Relaxed structures: Li6CS

Biaxial strain was applied to Li6CS in the (0001) plane. Positive strain is tensile. The atoms and the rest of the lattice relaxed, so that the only stress is the imposed one.

Li6CS (P-6m2), unstable to distortion according to a learned potential, relaxed in PBEsol (GPAW) (doubtful):
{"group": "P-6m2", "cell": {"a": 3.97, "c": 7.172}, "sites": [["C", "1f", "2/3", "1/3", 0.5], ["Li", "1a", 0, 0, 0], ["Li", "1b", 0, 0, 0.5], ["Li", "2h", "1/3", "2/3", 0.3523], ["Li", "2i", "2/3", "1/3", 0.2107], ["S", "1c", "1/3", "2/3", 0]]}

Li6CS (P-6m2), -1.5% biaxial strain in the (0001) plane, relaxed in PBEsol (GPAW) (doubtful):
{"group": "P-6m2", "cell": {"a": 3.911, "c": 7.186}, "sites": [["C", "1f", "2/3", "1/3", 0.5], ["Li", "1a", 0, 0, 0], ["Li", "1b", 0, 0, 0.5], ["Li", "2h", "1/3", "2/3", 0.3535], ["Li", "2i", "2/3", "1/3", 0.2102], ["S", "1c", "1/3", "2/3", 0]]}

Li6CS (P-6m2), +1.5% biaxial strain in the (0001) plane, relaxed in PBEsol (GPAW) (doubtful):
{"group": "P-6m2", "cell": {"a": 4.03, "c": 7.161}, "sites": [["C", "1f", "2/3", "1/3", 0.5], ["Li", "1a", 0, 0, 0], ["Li", "1b", 0, 0, 0.5], ["Li", "2h", "1/3", "2/3", 0.3511], ["Li", "2i", "2/3", "1/3", 0.2113], ["S", "1c", "1/3", "2/3", 0]]}

Li6CS (P-6m2), +3% biaxial strain in the (0001) plane, relaxed in PBEsol (GPAW) (doubtful):
{"group": "P-6m2", "cell": {"a": 4.09, "c": 7.152}, "sites": [["C", "1f", "2/3", "1/3", 0.5], ["Li", "1a", 0, 0, 0], ["Li", "1b", 0, 0, 0.5], ["Li", "2h", "1/3", "2/3", 0.3498], ["Li", "2i", "2/3", "1/3", 0.2119], ["S", "1c", "1/3", "2/3", 0]]}

Li6CS (P-6m2), +3% biaxial strain in the (0001) plane, other dimensions held, relaxed in PBEsol (GPAW) (doubtful):
{"group": "P-6m2", "cell": {"a": 4.09, "c": 7.172}, "sites": [["C", "1f", "2/3", "1/3", 0.5], ["Li", "1a", 0, 0, 0], ["Li", "1b", 0, 0, 0.5], ["Li", "2h", "1/3", "2/3", 0.35], ["Li", "2i", "2/3", "1/3", 0.2122], ["S", "1c", "1/3", "2/3", 0]]}
